Relaxed structures: Pb3Sn3STe5

In Pb3Sn3STe5, every Sn atom was replaced by Ge, Cd or Hg. Each began in the structure of Pb3Sn3STe5, and the atoms and the lattice relaxed within its symmetry.

Pb3Ge3STe5 (Pmmm), unstable to distortion according to a learned potential, relaxed in PBE:
{"group": "Pmmm", "cell": {"a": 4.43, "b": 6.228, "c": 13.299}, "sites": [["Ge", "1f", 0.5, 0.5, 0], ["Ge", "2t", 0.5, 0.5, 0.3503], ["Pb", "1c", 0, 0, 0.5], ["Pb", "2q", 0, 0, 0.167], ["S", "1g", 0, 0.5, 0.5], ["Te", "1b", 0.5, 0, 0], ["Te", "2r", 0, 0.5, 0.1742], ["Te", "2s", 0.5, 0, 0.3345]]}

Pb3Hg3STe5 (Pmmm), unstable to distortion according to a learned potential, relaxed in PBE (doubtful: the k-mesh, or the interpolation on it, may be too coarse):
{"group": "Pmmm", "cell": {"a": 4.472, "b": 6.199, "c": 13.469}, "sites": [["Hg", "1f", 0.5, 0.5, 0], ["Hg", "2t", 0.5, 0.5, 0.3511], ["Pb", "1c", 0, 0, 0.5], ["Pb", "2q", 0, 0, 0.1666], ["S", "1g", 0, 0.5, 0.5], ["Te", "1b", 0.5, 0, 0], ["Te", "2r", 0, 0.5, 0.171], ["Te", "2s", 0.5, 0, 0.3343]]}

Pb3Hg3STe5 (Pmmm), held on the lattice of Pb3Sn3STe5, relaxed in r2SCAN:
{"group": "Pmmm", "cell": {"a": 4.497, "b": 6.399, "c": 13.503}, "sites": [["Hg", "1f", 0.5, 0.5, 0], ["Hg", "2t", 0.5, 0.5, 0.3521], ["Pb", "1c", 0, 0, 0.5], ["Pb", "2q", 0, 0, 0.1665], ["S", "1g", 0, 0.5, 0.5], ["Te", "1b", 0.5, 0, 0], ["Te", "2r", 0, 0.5, 0.1696], ["Te", "2s", 0.5, 0, 0.3348]]}

Pb3Hg3STe5 (Pmmm), held on the lattice of Pb3Sn3STe5, relaxed in PBE:
{"group": "Pmmm", "cell": {"a": 4.52, "b": 6.438, "c": 13.577}, "sites": [["Hg", "1f", 0.5, 0.5, 0], ["Hg", "2t", 0.5, 0.5, 0.352], ["Pb", "1c", 0, 0, 0.5], ["Pb", "2q", 0, 0, 0.1664], ["S", "1g", 0, 0.5, 0.5], ["Te", "1b", 0.5, 0, 0], ["Te", "2r", 0, 0.5, 0.1678], ["Te", "2s", 0.5, 0, 0.3345]]}
